Relaxed structures: ScTaO4

The amount of Lu in ScTaO4 was varied, by putting it in place of one Ta atom in cells of 48 and 24 atoms. In each cell the atoms and the lattice relaxed.

Lu substituting for Ta in ScTaO4 (P2/c), 12.5% Lu, spin-polarized, relaxed in r2SCAN:
{"group": "C2", "cell": {"a": 14.04, "b": 11.452, "c": 9.642, "beta": 132.78}, "sites": [["Lu", "2a", 0, 0.7097, 0], ["O", "4c", 0.0706, 0.8128, 0.4315], ["O", "4c", 0.0732, 0.3163, 0.9431], ["O", "4c", 0.078, 0.3175, 0.4465], ["O", "4c", 0.0863, 0.8261, 0.9354], ["O", "4c", 0.0884, 0.0726, 0.483], ["O", "4c", 0.0913, 0.57, 0.4845], ["O", "4c", 0.0931, 0.0718, 0.9836], ["O", "4c", 0.0978, 0.5669, 0.9832], ["O", "4c", 0.1556, 0.1795, 0.7679], ["O", "4c", 0.1581, 0.177, 0.2663], ["O", "4c", 0.1595, 0.6787, 0.7647], ["O", "4c", 0.1667, 0.9324, 0.2956], ["O", "4c", 0.172, 0.9329, 0.7959], ["O", "4c", 0.173, 0.6754, 0.2871], ["O", "4c", 0.1732, 0.4339, 0.3074], ["O", "4c", 0.1748, 0.4329, 0.8072], ["Sc", "4c", 0.0008, 0.4623, 0.2502], ["Sc", "4c", 0.0054, 0.9697, 0.7457], ["Sc", "4c", 0.2418, 0.2869, 0.0017], ["Sc", "4c", 0.2492, 0.2878, 0.5005], ["Ta", "2a", 0, 0.2106, 0], ["Ta", "2b", 0, 0.2146, 0.5], ["Ta", "2b", 0, 0.7111, 0.5], ["Ta", "4c", 0.2476, 0.5397, 0.2513], ["Ta", "4c", 0.2493, 0.0341, 0.251]]}

Lu substituting for Ta in ScTaO4 (P2/c), 12.5% Lu, spin-polarized, relaxed in PBEsol:
{"group": "C2", "cell": {"a": 13.96, "b": 11.384, "c": 9.652, "beta": 132.74}, "sites": [["Lu", "2a", 0, 0.7172, 0], ["O", "4c", 0.0749, 0.3173, 0.9436], ["O", "4c", 0.0768, 0.8147, 0.4433], ["O", "4c", 0.0775, 0.3169, 0.4442], ["O", "4c", 0.0869, 0.0709, 0.482], ["O", "4c", 0.0881, 0.8272, 0.9404], ["O", "4c", 0.0922, 0.5698, 0.4845], ["O", "4c", 0.0931, 0.0726, 0.9838], ["O", "4c", 0.0975, 0.5675, 0.984], ["O", "4c", 0.1576, 0.1797, 0.7668], ["O", "4c", 0.158, 0.1771, 0.2661], ["O", "4c", 0.1588, 0.6778, 0.765], ["O", "4c", 0.1694, 0.9313, 0.3003], ["O", "4c", 0.1705, 0.4337, 0.8032], ["O", "4c", 0.1713, 0.9322, 0.7974], ["O", "4c", 0.1724, 0.4336, 0.3059], ["O", "4c", 0.1725, 0.6752, 0.2877], ["Sc", "4c", 0.0001, 0.4631, 0.249], ["Sc", "4c", 0.005, 0.9625, 0.7526], ["Sc", "4c", 0.2484, 0.2877, 0.0025], ["Sc", "4c", 0.2485, 0.288, 0.4967], ["Ta", "2a", 0, 0.2128, 0], ["Ta", "2b", 0, 0.2146, 0.5], ["Ta", "2b", 0, 0.7122, 0.5], ["Ta", "4c", 0.2474, 0.5385, 0.248], ["Ta", "4c", 0.2495, 0.034, 0.2496]]}

Lu substituting for Ta in ScTaO4 (P2/c), 25% Lu, spin-polarized, relaxed in r2SCAN:
24
Lattice="-4.7548 0 -5.2828 4.8687 0 -5.1531 4.8117 -5.7688 0.0649" pbc="T T T"
Ta 2.467 -3.883 -9.084
Sc 0.1 -0.982 -9.131
O 3.729 -5.091 -8.221
O 3.535 -2.238 -8.117
O 1.456 -3.511 -7.386
O 1.147 -0.719 -7.245
Sc 4.902 -4.712 -6.493
Ta 2.477 -1.904 -6.49
O 3.807 -0.719 -5.735
O -0.924 -0.572 -5.692
O 3.498 -3.511 -5.594
O -1.257 -3.55 -5.479
O 1.419 -2.238 -4.863
O 1.226 -5.091 -4.759
O 6.035 -5.095 -4.614
O 6.182 -2.321 -4.604
Ta 2.487 -3.883 -3.896
Sc 0.043 -1.005 -3.913
O 3.674 -5.095 -3.083
O 3.527 -2.321 -3.093
O 1.342 -3.55 -2.348
O 1.009 -0.572 -2.135
Lu 2.42 -1.952 -1.272
Sc 4.807 -4.712 -1.204

Lu substituting for Ta in ScTaO4 (P2/c), 25% Lu, spin-polarized, relaxed in PBEsol:
24
Lattice="-4.7605 0 -5.2024 4.9457 0 -5.1386 4.8531 -5.6985 0.0319" pbc="T T T"
Ta 2.615 -3.862 -9.023
Sc 0.162 -0.97 -9.048
O 3.849 -5.061 -8.163
O 3.609 -2.226 -8.073
O 1.529 -3.469 -7.345
O 1.261 -0.683 -7.245
Sc 4.988 -4.698 -6.409
Ta 2.542 -1.843 -6.447
O 3.823 -0.683 -5.649
O -0.906 -0.542 -5.586
O 3.556 -3.469 -5.55
O -1.229 -3.504 -5.429
O 1.475 -2.226 -4.822
O 1.235 -5.061 -4.732
O 6.128 -5.026 -4.636
O 6.26 -2.303 -4.623
Ta 2.47 -3.862 -3.871
Sc 0.069 -0.994 -3.878
O 3.717 -5.026 -3.056
O 3.585 -2.303 -3.068
O 1.368 -3.504 -2.327
O 1.045 -0.542 -2.169
Sc 4.857 -4.698 -1.283
Lu 2.45 -1.825 -1.277
